Relaxed structures: BaSiSe3

In BaSiSe3, a fraction x of the Si atoms was replaced by Pb. Every composition used one cell of 10 atoms with 2 of these sites, and the atoms and the lattice relaxed.

BaSiSe3 (C2/m), relaxed in WC (GPAW):
{"group": "C2/m", "cell": {"a": 11.13, "b": 9.375, "c": 5.347, "beta": 92.97}, "sites": [["Ba", "4i", 0.1788, 0, 0.756], ["Se", "4i", 0.1088, 0.5, 0.7772], ["Se", "8j", 0.127, 0.2061, 0.2429], ["Si", "4g", 0, 0.3356, 0]]}

BaSiSe3 (C2/m), relaxed in LAK (VASP):
{"group": "C2/m", "cell": {"a": 11.758, "b": 9.546, "c": 5.405, "beta": 93.7}, "sites": [["Ba", "4i", 0.1852, 0, 0.753], ["Se", "4i", 0.1015, 0.5, 0.7835], ["Se", "8j", 0.124, 0.2099, 0.2362], ["Si", "4g", 0, 0.3363, 0]]}

BaSiSe3 (C2/m), relaxed in r2SCAN-L (VASP):
{"group": "C2/m", "cell": {"a": 11.43, "b": 9.448, "c": 5.369, "beta": 93.23}, "sites": [["Ba", "4i", 0.1822, 0, 0.7561], ["Se", "4i", 0.1051, 0.5, 0.7806], ["Se", "8j", 0.1248, 0.2079, 0.2396], ["Si", "4g", 0, 0.3355, 0]]}

BaSiSe3 (C2/m), relaxed in HSEsol (our DFT code):
{"group": "C2/m", "cell": {"a": 11.226, "b": 9.346, "c": 5.321, "beta": 93.14}, "sites": [["Ba", "4i", 0.1808, 0, 0.7549], ["Se", "4i", 0.1063, 0.5, 0.7796], ["Se", "8j", 0.1258, 0.2073, 0.2403], ["Si", "4g", 0, 0.336, 0]]}

BaSiSe3 (C2/m), relaxed in AM05 (SIESTA):
{"group": "C2/m", "cell": {"a": 11.341, "b": 9.392, "c": 5.447, "beta": 94.22}, "sites": [["Ba", "4i", 0.1801, 0, 0.7651], ["Se", "4i", 0.1047, 0.5, 0.7786], ["Se", "8j", 0.1282, 0.206, 0.2418], ["Si", "4g", 0, 0.3353, 0]]}

Ba2PbSiSe6 (C2), unstable to distortion according to a learned potential, relaxed in PBEsol (our DFT code):
{"group": "C2", "cell": {"a": 12.456, "b": 9.785, "c": 4.933, "beta": 91.51}, "sites": [["Ba", "4c", 0.2068, 0.992, 0.7674], ["Pb", "2a", 0, 0.3181, 0], ["Se", "4c", 0.1046, 0.5199, 0.7484], ["Se", "4c", 0.1208, 0.7897, 0.2489], ["Se", "4c", 0.1555, 0.2036, 0.2752], ["Si", "2a", 0, 0.6716, 0]]}

Ba2PbSiSe6 (C2), unstable to distortion according to a learned potential, relaxed in r2SCAN (our DFT code):
{"group": "C2", "cell": {"a": 12.657, "b": 9.889, "c": 5.066, "beta": 91.69}, "sites": [["Ba", "4c", 0.2067, 0.9907, 0.7605], ["Pb", "2a", 0, 0.3206, 0], ["Se", "4c", 0.103, 0.5202, 0.7587], ["Se", "4c", 0.1181, 0.7909, 0.2385], ["Se", "4c", 0.1501, 0.202, 0.2649], ["Si", "2a", 0, 0.672, 0]]}

Ba2PbSiSe6 (C2), unstable to distortion according to a learned potential, relaxed in WC (GPAW):
{"group": "C2", "cell": {"a": 12.449, "b": 9.812, "c": 4.941, "beta": 91.51}, "sites": [["Ba", "4c", 0.2059, 0.9922, 0.768], ["Pb", "2a", 0, 0.3188, 0], ["Se", "4c", 0.1046, 0.5196, 0.7478], ["Se", "4c", 0.1211, 0.7889, 0.2498], ["Se", "4c", 0.155, 0.2043, 0.276], ["Si", "2a", 0, 0.6712, 0]]}

Ba2PbSiSe6 (C2), unstable to distortion according to a learned potential, relaxed in LAK (VASP):
{"group": "C2", "cell": {"a": 12.974, "b": 9.987, "c": 5.104, "beta": 91.85}, "sites": [["Ba", "4c", 0.2086, 0.9902, 0.7598], ["Pb", "2a", 0, 0.3186, 0], ["Se", "4c", 0.101, 0.5206, 0.7628], ["Se", "4c", 0.1168, 0.7914, 0.234], ["Se", "4c", 0.1502, 0.2024, 0.2647], ["Si", "2a", 0, 0.6723, 0]]}

Ba2PbSiSe6 (C2), unstable to distortion according to a learned potential, relaxed in HSEsol (our DFT code):
{"group": "C2", "cell": {"a": 12.461, "b": 9.755, "c": 4.977, "beta": 91.69}, "sites": [["Ba", "4c", 0.2072, 0.9918, 0.7621], ["Pb", "2a", 0, 0.3205, 0], ["Se", "4c", 0.103, 0.5192, 0.7546], ["Se", "4c", 0.1207, 0.7898, 0.2419], ["Se", "4c", 0.1508, 0.2029, 0.267], ["Si", "2a", 0, 0.672, 0]]}

Ba2PbSiSe6 (C2), unstable to distortion according to a learned potential, relaxed in AM05 (SIESTA):
{"group": "C2", "cell": {"a": 12.645, "b": 9.854, "c": 5.024, "beta": 92.34}, "sites": [["Ba", "4c", 0.2062, 0.9913, 0.7721], ["Pb", "2a", 0, 0.3179, 0], ["Se", "4c", 0.1032, 0.5203, 0.7514], ["Se", "4c", 0.1208, 0.7903, 0.2479], ["Se", "4c", 0.158, 0.2032, 0.2736], ["Si", "2a", 0, 0.6717, 0]]}

BaPbSe3 (C2/m), unstable to distortion according to a learned potential, relaxed in HSE06 (our DFT code):
{"group": "C2/m", "cell": {"a": 14.01, "b": 10.829, "c": 4.637, "beta": 91.16}, "sites": [["Ba", "4i", 0.2378, 0, 0.172], ["Pb", "4g", 0, 0.3132, 0], ["Se", "4i", 0.0983, 0.5, 0.2669], ["Se", "8j", 0.1785, 0.2152, 0.616]]}

BaPbSe3 (C2/m), unstable to distortion according to a learned potential, relaxed in PBEsol (our DFT code):
{"group": "C2/m", "cell": {"a": 13.187, "b": 10.638, "c": 4.578, "beta": 91.57}, "sites": [["Ba", "4i", 0.2285, 0, 0.1699], ["Pb", "4g", 0, 0.309, 0], ["Se", "4i", 0.1022, 0.5, 0.2786], ["Se", "8j", 0.1726, 0.2179, 0.6258]]}

BaPbSe3 (C2/m), unstable to distortion according to a learned potential, relaxed in r2SCAN (our DFT code):
{"group": "C2/m", "cell": {"a": 13.803, "b": 10.842, "c": 4.652, "beta": 91.01}, "sites": [["Ba", "4i", 0.2343, 0, 0.1726], ["Pb", "4g", 0, 0.3126, 0], ["Se", "4i", 0.0995, 0.5, 0.268], ["Se", "8j", 0.1768, 0.2164, 0.6207]]}

BaPbSe3 (C2/m), unstable to distortion according to a learned potential, relaxed in r2SCAN-L (VASP):
{"group": "C2/m", "cell": {"a": 13.922, "b": 10.821, "c": 4.62, "beta": 91.5}, "sites": [["Ba", "4i", 0.2366, 0, 0.1694], ["Pb", "4g", 0, 0.3111, 0], ["Se", "4i", 0.0993, 0.5, 0.2715], ["Se", "8j", 0.1768, 0.2148, 0.6184]]}

BaPbSe3 (C2/m), unstable to distortion according to a learned potential, relaxed in HSEsol (our DFT code):
{"group": "C2/m", "cell": {"a": 13.456, "b": 10.697, "c": 4.57, "beta": 91.59}, "sites": [["Ba", "4i", 0.232, 0, 0.1706], ["Pb", "4g", 0, 0.3113, 0], ["Se", "4i", 0.1005, 0.5, 0.2718], ["Se", "8j", 0.1757, 0.2173, 0.6199]]}

BaPbSe3 (C2/m), unstable to distortion according to a learned potential, relaxed in AM05 (SIESTA):
{"group": "C2/m", "cell": {"a": 13.527, "b": 10.804, "c": 4.584, "beta": 92.01}, "sites": [["Ba", "4i", 0.2327, 0, 0.1639], ["Pb", "4g", 0, 0.3087, 0], ["Se", "4i", 0.1012, 0.5, 0.281], ["Se", "8j", 0.1722, 0.2152, 0.6184]]}
